Relaxed structures: VCr2Mn

Films of VCr2Mn with (110) faces were cut to different thicknesses. Each has the bulk's composition, and bare surfaces. The in-plane lattice was held at the bulk's, and all atoms relaxed.

VCr2Mn (F-43m), spin-polarized, relaxed in r2SCAN+rVV10 (doubtful):
{"group": "F-43m", "cell": {"a": 5.91}, "sites": [["Cr", "4b", 0, 0, 0.5], ["Cr", "4c", 0.25, 0.25, 0.25], ["Mn", "4d", 0.25, 0.25, 0.75], ["V", "4a", 0, 0, 0]]}

The (110) surface of VCr2Mn (F-43m), 4.0 Å film, spin-polarized, relaxed in r2SCAN (doubtful):
8
Lattice="5.9443 0 0 0 4.2033 0 0 0 14.9976" pbc="T T F"
Cr 0.014 2.102 6.445
V 2.961 2.102 6.361
Mn 1.454 0 6.535
Cr 4.488 0 6.476
Cr 1.516 2.102 8.521
Mn 4.426 2.102 8.462
Cr 2.986 0 8.552
V 5.933 0 8.637

The (110) surface of VCr2Mn (F-43m), 4.0 Å film, spin-polarized, relaxed in PBEsol (doubtful):
8
Lattice="5.65 0 0 0 3.9952 0 0 0 14.9976" pbc="T T F"
V 2.797 1.998 6.453
Cr 4.283 0 6.564
Cr 0.019 1.998 6.635
Mn 1.376 0 6.653
Mn 4.201 1.998 8.344
Cr 2.844 0 8.363
Cr 1.457 1.998 8.434
V 5.622 0 8.544

The (110) surface of VCr2Mn (F-43m), 4.0 Å film, spin-polarized, relaxed in r2SCAN+rVV10 (doubtful):
8
Lattice="5.9104 0 0 0 4.1793 0 0 0 14.9976" pbc="T T F"
Cr 0.001 2.09 5.814
V 2.934 2.09 6.238
Mn 1.558 0 6.694
Cr 4.372 0 6.664
Cr 1.417 2.09 8.333
Mn 4.513 2.09 8.304
V 5.889 0 8.759
Cr 2.957 0 9.184

The (110) surface of VCr2Mn (F-43m), 6.0 Å film, spin-polarized, relaxed in r2SCAN (doubtful):
12
Lattice="5.9443 0 0 0 4.2033 0 0 0 16.9952" pbc="T T F"
Cr 5.938 2.102 6.134
V 2.949 2.102 6.326
Mn 1.576 0 6.512
Cr 4.396 0 6.517
V 0.006 0 8.498
Cr 2.986 0 8.498
Cr 1.514 2.102 8.498
Mn 4.415 2.102 8.498
Mn 1.576 0 10.483
Cr 4.396 0 10.478
V 2.949 2.102 10.669
Cr 5.938 2.102 10.861

The (110) surface of VCr2Mn (F-43m), 6.0 Å film, spin-polarized, relaxed in PBEsol (doubtful):
12
Lattice="5.65 0 0 0 3.9952 0 0 0 16.9952" pbc="T T F"
Cr 4.255 0 6.546
V 2.812 1.998 6.459
Mn 1.397 0 6.601
Cr 0.012 1.998 6.564
Cr 2.836 0 8.498
V 5.631 0 8.498
Cr 1.44 1.998 8.498
Mn 4.216 1.998 8.498
Mn 1.397 0 10.394
Cr 4.255 0 10.449
Cr 0.012 1.998 10.431
V 2.812 1.998 10.536

The (110) surface of VCr2Mn (F-43m), 6.0 Å film, spin-polarized, relaxed in r2SCAN+rVV10 (doubtful):
12
Lattice="5.9104 0 0 0 4.1793 0 0 0 16.9952" pbc="T T F"
Cr 5.905 2.09 6.128
V 2.932 2.09 6.332
Mn 1.566 0 6.521
Cr 4.373 0 6.524
V 0.006 0 8.498
Cr 2.968 0 8.498
Cr 1.502 2.09 8.498
Mn 4.391 2.09 8.498
Mn 1.566 0 10.475
Cr 4.373 0 10.471
V 2.932 2.09 10.663
Cr 5.905 2.09 10.867

The (110) surface of VCr2Mn (F-43m), 8.0 Å film, spin-polarized, relaxed in r2SCAN (doubtful):
16
Lattice="5.9443 0 0 0 4.2033 0 0 0 18.9927" pbc="T T F"
Cr 5.924 2.102 6.1
V 2.957 2.102 6.275
Mn 1.591 0 6.449
Cr 4.385 0 6.467
V 0.003 0 8.365
Cr 1.499 2.102 8.42
Mn 4.436 2.102 8.445
Cr 2.982 0 8.484
Mn 1.464 0 10.548
Cr 0.01 2.102 10.509
Cr 4.471 0 10.573
V 2.975 2.102 10.628
Cr 1.413 2.102 12.525
Mn 4.563 2.102 12.544
V 5.929 0 12.718
Cr 2.952 0 12.893

The (110) surface of VCr2Mn (F-43m), 8.0 Å film, spin-polarized, relaxed in PBEsol (doubtful):
16
Lattice="5.65 0 0 0 3.9952 0 0 0 18.9927" pbc="T T F"
V 2.821 1.998 6.454
Mn 1.395 0 6.605
Cr 4.252 0 6.56
Cr 0.012 1.998 6.572
Cr 2.83 0 8.459
V 5.64 0 8.51
Cr 1.421 1.998 8.495
Mn 4.229 1.998 8.481
Mn 1.404 0 10.512
Cr 4.246 0 10.498
Cr 0.005 1.998 10.533
V 2.815 1.998 10.483
Cr 2.837 0 12.42
Cr 1.427 1.998 12.433
Mn 4.22 1.998 12.388
V 5.646 0 12.539

The (110) surface of VCr2Mn (F-43m), 8.0 Å film, spin-polarized, relaxed in r2SCAN+rVV10 (doubtful):
16
Lattice="5.9104 0 0 0 4.1793 0 0 0 18.9927" pbc="T T F"
Cr 5.891 2.09 6.107
V 2.939 2.09 6.289
Mn 1.583 0 6.46
Cr 4.361 0 6.477
V 0.003 0 8.369
Cr 1.488 2.09 8.426
Cr 2.964 0 8.489
Mn 4.411 2.09 8.451
Mn 1.456 0 10.542
Cr 0.009 2.09 10.504
Cr 4.443 0 10.567
V 2.958 2.09 10.624
Cr 1.406 2.09 12.516
Mn 4.539 2.09 12.533
V 5.895 0 12.704
Cr 2.936 0 12.885

The (110) surface of VCr2Mn (F-43m), 10.0 Å film, spin-polarized, relaxed in r2SCAN (doubtful):
20
Lattice="5.9443 0 0 0 4.2033 0 0 0 20.9903" pbc="T T F"
Cr 5.925 2.102 6.041
V 2.954 2.102 6.224
Mn 1.588 0 6.395
Cr 4.381 0 6.415
V 0.005 0 8.317
Cr 2.979 0 8.413
Cr 1.493 2.102 8.373
Mn 4.438 2.102 8.392
Mn 1.487 0 10.495
Cr 4.474 0 10.495
Cr 0.011 2.102 10.495
V 2.973 2.102 10.495
Cr 2.979 0 12.578
Cr 1.493 2.102 12.618
Mn 4.438 2.102 12.599
V 0.005 0 12.673
Mn 1.588 0 14.595
Cr 4.381 0 14.576
V 2.954 2.102 14.767
Cr 5.925 2.102 14.949

The (110) surface of VCr2Mn (F-43m), 10.0 Å film, spin-polarized, relaxed in PBEsol (doubtful):
20
Lattice="5.65 0 0 0 3.9952 0 0 0 20.9903" pbc="T T F"
V 2.818 1.998 6.446
Mn 1.401 0 6.605
Cr 4.25 0 6.56
Cr 0.008 1.998 6.573
Cr 2.831 0 8.465
V 5.642 0 8.508
Cr 1.424 1.998 8.491
Mn 4.228 1.998 8.477
Mn 1.41 0 10.495
Cr 4.239 0 10.495
V 2.821 1.998 10.495
Cr 5.649 1.998 10.495
Cr 2.831 0 12.525
V 5.642 0 12.483
Cr 1.424 1.998 12.499
Mn 4.228 1.998 12.513
Mn 1.401 0 14.385
Cr 4.25 0 14.43
Cr 0.008 1.998 14.417
V 2.818 1.998 14.545

The (110) surface of VCr2Mn (F-43m), 10.0 Å film, spin-polarized, relaxed in r2SCAN+rVV10 (doubtful):
20
Lattice="5.9104 0 0 0 4.1793 0 0 0 20.9903" pbc="T T F"
Cr 5.893 2.09 6.056
V 2.938 2.09 6.245
Mn 1.579 0 6.412
Cr 4.358 0 6.432
V 0.004 0 8.33
Cr 2.962 0 8.423
Cr 1.483 2.09 8.385
Mn 4.413 2.09 8.404
Mn 1.478 0 10.495
Cr 4.447 0 10.495
Cr 0.009 2.09 10.495
V 2.955 2.09 10.495
Cr 2.962 0 12.568
Cr 1.483 2.09 12.605
Mn 4.413 2.09 12.586
V 0.004 0 12.661
Mn 1.579 0 14.579
Cr 4.358 0 14.558
V 2.938 2.09 14.745
Cr 5.893 2.09 14.934
